Relaxed structures: SnSi3

A uniaxial stress strained SnSi3 along [0001]. Positive strain is tensile. The atoms and the rest of the lattice relaxed, so that the only stress is the imposed one.

SnSi3 (P3m1), relaxed in r2SCAN (VASP):
{"group": "P3m1", "cell": {"a": 4.025, "c": 6.689}, "sites": [["Si", "1a", 0, 0, 0.5451], ["Si", "1c", "2/3", "1/3", 0.0834], ["Si", "1c", "2/3", "1/3", 0.4366], ["Sn", "1a", 0, 0, 0.9348]]}

SnSi3 (P3m1), relaxed in MS2 (VASP):
{"group": "P3m1", "cell": {"a": 4.019, "c": 6.686}, "sites": [["Si", "1a", 0, 0, 0.5442], ["Si", "1c", "2/3", "1/3", 0.0845], ["Si", "1c", "2/3", "1/3", 0.4368], ["Sn", "1a", 0, 0, 0.9345]]}

SnSi3 (P3m1), -1% uniaxial strain along [0001], relaxed in r2SCAN (VASP):
{"group": "P3m1", "cell": {"a": 4.031, "c": 6.621}, "sites": [["Si", "1a", 0, 0, 0.5445], ["Si", "1c", "2/3", "1/3", 0.0826], ["Si", "1c", "2/3", "1/3", 0.4374], ["Sn", "1a", 0, 0, 0.9355]]}

SnSi3 (P3m1), -1% uniaxial strain along [0001], relaxed in PBEsol (VASP):
{"group": "P3m1", "cell": {"a": 4.021, "c": 6.605}, "sites": [["Si", "1a", 0, 0, 0.544], ["Si", "1c", "2/3", "1/3", 0.0829], ["Si", "1c", "2/3", "1/3", 0.4383], ["Sn", "1a", 0, 0, 0.9348]]}

SnSi3 (P3m1), -1% uniaxial strain along [0001], relaxed in MS2 (VASP):
{"group": "P3m1", "cell": {"a": 4.026, "c": 6.62}, "sites": [["Si", "1a", 0, 0, 0.5436], ["Si", "1c", "2/3", "1/3", 0.0837], ["Si", "1c", "2/3", "1/3", 0.4376], ["Sn", "1a", 0, 0, 0.9351]]}

SnSi3 (P3m1), -2% uniaxial strain along [0001], relaxed in r2SCAN (VASP):
{"group": "P3m1", "cell": {"a": 4.037, "c": 6.555}, "sites": [["Si", "1a", 0, 0, 0.5438], ["Si", "1c", "2/3", "1/3", 0.0818], ["Si", "1c", "2/3", "1/3", 0.4383], ["Sn", "1a", 0, 0, 0.9362]]}

SnSi3 (P3m1), -2% uniaxial strain along [0001], relaxed in PBEsol (VASP):
{"group": "P3m1", "cell": {"a": 4.029, "c": 6.538}, "sites": [["Si", "1a", 0, 0, 0.543], ["Si", "1c", "2/3", "1/3", 0.082], ["Si", "1c", "2/3", "1/3", 0.4394], ["Sn", "1a", 0, 0, 0.9356]]}

SnSi3 (P3m1), -2% uniaxial strain along [0001], relaxed in MS2 (VASP):
{"group": "P3m1", "cell": {"a": 4.033, "c": 6.553}, "sites": [["Si", "1a", 0, 0, 0.5428], ["Si", "1c", "2/3", "1/3", 0.0828], ["Si", "1c", "2/3", "1/3", 0.4385], ["Sn", "1a", 0, 0, 0.9359]]}

SnSi3 (P3m1), -3% uniaxial strain along [0001], relaxed in r2SCAN (VASP):
{"group": "P3m1", "cell": {"a": 4.044, "c": 6.488}, "sites": [["Si", "1a", 0, 0, 0.5429], ["Si", "1c", "2/3", "1/3", 0.0808], ["Si", "1c", "2/3", "1/3", 0.4393], ["Sn", "1a", 0, 0, 0.9369]]}

SnSi3 (P3m1), -3% uniaxial strain along [0001], relaxed in PBEsol (VASP):
{"group": "P3m1", "cell": {"a": 4.037, "c": 6.471}, "sites": [["Si", "1a", 0, 0, 0.542], ["Si", "1c", "2/3", "1/3", 0.081], ["Si", "1c", "2/3", "1/3", 0.4405], ["Sn", "1a", 0, 0, 0.9364]]}

SnSi3 (P3m1), -3% uniaxial strain along [0001], relaxed in MS2 (VASP):
{"group": "P3m1", "cell": {"a": 4.041, "c": 6.486}, "sites": [["Si", "1a", 0, 0, 0.542], ["Si", "1c", "2/3", "1/3", 0.0818], ["Si", "1c", "2/3", "1/3", 0.4395], ["Sn", "1a", 0, 0, 0.9367]]}

SnSi3 (P3m1), -3% uniaxial strain along [0001], other dimensions held, relaxed in r2SCAN (VASP):
{"group": "P3m1", "cell": {"a": 4.025, "c": 6.488}, "sites": [["Si", "1a", 0, 0, 0.543], ["Si", "1c", "2/3", "1/3", 0.0814], ["Si", "1c", "2/3", "1/3", 0.4393], ["Sn", "1a", 0, 0, 0.9363]]}

SnSi3 (P3m1), -3% uniaxial strain along [0001], other dimensions held, relaxed in PBEsol (VASP):
{"group": "P3m1", "cell": {"a": 4.014, "c": 6.471}, "sites": [["Si", "1a", 0, 0, 0.5422], ["Si", "1c", "2/3", "1/3", 0.0817], ["Si", "1c", "2/3", "1/3", 0.4404], ["Sn", "1a", 0, 0, 0.9357]]}

SnSi3 (P3m1), -3% uniaxial strain along [0001], other dimensions held, relaxed in MS2 (VASP):
{"group": "P3m1", "cell": {"a": 4.019, "c": 6.486}, "sites": [["Si", "1a", 0, 0, 0.5421], ["Si", "1c", "2/3", "1/3", 0.0825], ["Si", "1c", "2/3", "1/3", 0.4394], ["Sn", "1a", 0, 0, 0.936]]}
